Relaxed structures: MgGa2O4

A uniaxial stress strained MgGa2O4 along [010]. Positive strain is tensile. Indices refer to the conventional cell of the ordered crystal (Imma). On the cubic axes of the simpler crystal in which Mg and Ga aren't told apart, [010] is of the type <110>. The atoms and the rest of the lattice relaxed, so that the only stress is the imposed one.

MgGa2O4 (Imma), -0.8% uniaxial strain along [010], relaxed in r2SCAN:
{"group": "Imma", "cell": {"a": 5.817, "b": 5.851, "c": 8.273}, "sites": [["Ga", "4b", 0, 0, 0.5], ["Ga", "4e", 0, 0.25, 0.1342], ["Mg", "4d", 0.25, 0.25, 0.75], ["O", "8h", 0, 0.0087, 0.737], ["O", "8i", 0.2365, 0.25, 0.5009]]}

MgGa2O4 (Imma), -0.8% uniaxial strain along [010], relaxed in PBE:
{"group": "Imma", "cell": {"a": 5.896, "b": 5.932, "c": 8.38}, "sites": [["Ga", "4b", 0, 0, 0.5], ["Ga", "4e", 0, 0.25, 0.135], ["Mg", "4d", 0.25, 0.25, 0.75], ["O", "8h", 0, 0.0095, 0.7372], ["O", "8i", 0.2368, 0.25, 0.5011]]}

MgGa2O4 (Imma), -1.6% uniaxial strain along [010], relaxed in r2SCAN:
{"group": "Imma", "cell": {"a": 5.804, "b": 5.82, "c": 8.304}, "sites": [["Ga", "4c", 0.25, 0.25, 0.25], ["Ga", "4e", 0, 0.25, 0.6164], ["Mg", "4a", 0, 0, 0], ["O", "8h", 0, 0.0128, 0.2486], ["O", "8i", 0.2416, 0.25, 0.0135]]}

MgGa2O4 (Imma), -1.6% uniaxial strain along [010], relaxed in PBE:
{"group": "Imma", "cell": {"a": 5.885, "b": 5.898, "c": 8.412}, "sites": [["Ga", "4c", 0.25, 0.25, 0.25], ["Ga", "4e", 0, 0.25, 0.6155], ["Mg", "4a", 0, 0, 0], ["O", "8h", 0, 0.0126, 0.2484], ["O", "8i", 0.2407, 0.25, 0.0133]]}

MgGa2O4 (Imma), -2.4% uniaxial strain along [010], relaxed in r2SCAN:
{"group": "Imma", "cell": {"a": 5.757, "b": 5.823, "c": 8.335}, "sites": [["Ga", "4c", 0.25, 0.25, 0.25], ["Ga", "4e", 0, 0.25, 0.6169], ["Mg", "4a", 0, 0, 0], ["O", "8h", 0, 0.0121, 0.2481], ["O", "8i", 0.242, 0.25, 0.0141]]}

MgGa2O4 (Imma), -2.4% uniaxial strain along [010], relaxed in PBE:
{"group": "Imma", "cell": {"a": 5.837, "b": 5.901, "c": 8.444}, "sites": [["Ga", "4c", 0.25, 0.25, 0.25], ["Ga", "4e", 0, 0.25, 0.616], ["Mg", "4a", 0, 0, 0], ["O", "8h", 0, 0.0119, 0.2478], ["O", "8i", 0.241, 0.25, 0.0138]]}

MgGa2O4 (Imma), -2.4% uniaxial strain along [010], other dimensions held, relaxed in r2SCAN:
{"group": "Imma", "cell": {"a": 5.757, "b": 5.815, "c": 8.241}, "sites": [["Ga", "4c", 0.25, 0.25, 0.25], ["Ga", "4e", 0, 0.25, 0.8827], ["Mg", "4b", 0, 0, 0.5], ["O", "8h", 0, 0.0128, 0.2515], ["O", "8i", 0.2411, 0.25, 0.487]]}

MgGa2O4 (Imma), -2.4% uniaxial strain along [010], other dimensions held, relaxed in PBE:
{"group": "Imma", "cell": {"a": 5.837, "b": 5.894, "c": 8.347}, "sites": [["Ga", "4c", 0.25, 0.25, 0.25], ["Ga", "4e", 0, 0.25, 0.8835], ["Mg", "4b", 0, 0, 0.5], ["O", "8h", 0, 0.0126, 0.2517], ["O", "8i", 0.2402, 0.25, 0.4872]]}
